Relaxed structures: Y2Sc2InN5

Films of Y2Sc2InN5 with (110) faces were cut to different thicknesses. Each has the bulk's composition, and bare surfaces. The in-plane lattice was held at the bulk's, and all atoms relaxed.

The (110) surface of Y2Sc2InN5 (I4mm), 4.7 Å film, relaxed in PBEsol (Quantum ESPRESSO):
20
Lattice="11.9295 0.0025 0 -0.9174 4.5852 0 0 0 15.3404" pbc="T T F"
N 1.752 2.735 6.482
Y 4.092 3.203 6.453
Y 8.725 4.13 6.459
N 0.015 0.003 6.629
In 2.253 0.451 6.578
N 4.682 0.937 6.589
N 9.208 1.842 6.585
Sc -0.44 2.296 6.638
N 6.426 3.67 6.627
Sc 6.876 1.376 6.668
Sc 0.019 0.004 8.702
N 6.885 1.378 8.714
N -0.444 2.296 8.712
Sc 6.417 3.668 8.672
In 1.795 2.743 8.763
N 4.224 3.229 8.751
N 8.75 4.135 8.755
N 2.211 0.442 8.859
Y 4.551 0.911 8.888
Y 9.184 1.838 8.881

The (110) surface of Y2Sc2InN5 (I4mm), 7.0 Å film, relaxed in PBEsol (Quantum ESPRESSO):
30
Lattice="11.9295 0.0025 0 -0.9174 4.5852 0 0 0 17.6808" pbc="T T F"
N 4.777 0.956 6.515
N 9.275 1.856 6.525
Y 4.134 3.211 6.458
Y 8.717 4.129 6.463
N 0.012 0.002 6.648
In 2.182 0.437 6.565
N 1.762 2.737 6.551
Sc 6.853 1.371 6.692
Sc 11.46 2.293 6.683
N 6.441 3.673 6.658
N 2.211 0.442 8.84
Y 4.499 0.9 8.84
N 6.867 1.374 8.84
Y 9.165 1.834 8.84
N 11.454 2.292 8.84
In 1.804 2.745 8.84
N 4.2 3.225 8.84
Sc 6.408 3.666 8.84
N 8.744 4.134 8.84
Sc 10.992 4.584 8.84
N 0.012 0.002 11.033
Sc 6.853 1.371 10.989
Sc 11.46 2.293 10.998
N 6.441 3.673 11.022
In 2.182 0.437 11.116
N 1.762 2.737 11.13
N 4.777 0.956 11.165
N 9.275 1.856 11.156
Y 4.134 3.211 11.223
Y 8.717 4.129 11.218

The (110) surface of Y2Sc2InN5 (I4mm), 9.4 Å film, relaxed in PBEsol (Quantum ESPRESSO):
40
Lattice="11.9295 0.0025 0 -0.9174 4.5852 0 0 0 20.0212" pbc="T T F"
Y 4.138 3.212 6.436
N 4.76 0.952 6.515
N 9.27 1.855 6.532
Y 8.726 4.13 6.456
In 2.197 0.44 6.585
N 1.763 2.737 6.551
N 0.022 0.004 6.689
Sc 6.866 1.374 6.7
Sc 11.462 2.293 6.708
N 6.446 3.674 6.669
Y 4.529 0.906 8.837
N 6.873 1.375 8.828
In 1.781 2.741 8.831
N 4.227 3.23 8.788
Sc 6.396 3.664 8.821
N 8.748 4.135 8.802
N 2.216 0.443 8.892
Y 9.163 1.833 8.855
N 11.46 2.293 8.85
Sc 11.007 4.587 8.861
N 1.757 2.736 11.129
In 2.24 0.448 11.19
N 4.686 0.938 11.233
Sc 6.855 1.372 11.2
N 9.207 1.842 11.22
Sc 11.466 2.294 11.16
Y 4.07 3.199 11.184
N 6.414 3.668 11.193
Y 8.704 4.126 11.166
N 11.001 4.586 11.171
N -0.437 2.297 13.332
Sc 6.408 3.666 13.322
Sc 11.003 4.586 13.313
N 6.905 1.382 13.352
In 1.738 2.732 13.436
N 2.222 0.444 13.47
N 4.302 3.245 13.506
N 8.811 4.147 13.489
Y 4.597 0.92 13.585
Y 9.185 1.838 13.565
